Trigonal CsRuO3 from first principles

CsRuO3 was modelled from KRuO3 (R-3) by replacing K by Cs.

Structure relaxed by r2SCAN in the program VASP. Relaxed separately: PBEsol (VASP) and the machine-learned potential SevenNet-l3i5.

Computing times, on virtual CPUs of a shared Intel Xeon server
Method | k-points | One run
r2SCAN (VASP) | 8×8×8 | not given
r2SCAN (GPAW) | 8×8×8 | 13 min on 8 CPUs
PBEsol (VASP) | 8×8×8 | not given
SCAN (VASP) | 8×8×8 | not given
MN15-L (VASP) | 8×8×8 | not given
HSE06 (VASP) | 4×4×4 | not given
SevenNet-l3i5 | n/a | under 1 s on 1 CPU
PBEsol+DMFT (w2dynamics) | 8×8×8 | not given
One run is the wall time to compute the 10-atom cell from scratch, at fixed geometry with those k-points, plus any analysis of its bands, orbitals and charges, which differs between methods. DMFT's k-points and times are for primitive cells, which can have fewer atoms, and one run covers its bands and all the iterations of its loop.

The density of states is a broadened average over interpolated bands, and can be 20% or more from the value at the Fermi level itself.

{"space_group": "R-3m (No. 166, hexagonal axes)", "abc_angstrom": [5.433, 5.433, 20.131], "angles": [90, 90, 120], "sites": [["O", "18h", 0.5005, 0.0009, 0.058], ["Cs", "6c", 0, 0, 0.1207], ["Ru", "6c", 0, 0, 0.3335]]}

At 0 K, SevenNet-l3i5 finds it unstable, with imaginary vibration at the zone centre (down to 108i cm⁻¹).

Property | r2SCAN | PBEsol | SevenNet-l3i5
Formation energy (eV/atom) | −1.350 | −1.295 | −1.104
Volume per atom (Å³) | 17.15 | 16.66 | 17.46
Bulk modulus (GPa) | n/a | n/a | 33
Density of states at E_F (states/eV per atom) | 0.47 | 0.46 | n/a

It has no band gap in r2SCAN, and the states at the Fermi level are mainly Ru d and O p. Dynamical mean-field theory (PBEsol+DMFT in w2dynamics; U = 4.8 eV and J = 0.62 eV on Ru d; a static U of 8 eV on O p) describes the paramagnet at 600 K. Such results depend on U and J, and some true Mott insulators stay metals. The paramagnet is a Fermi liquid. It has a mass enhancement of 1.3 and no large unscreened d moment.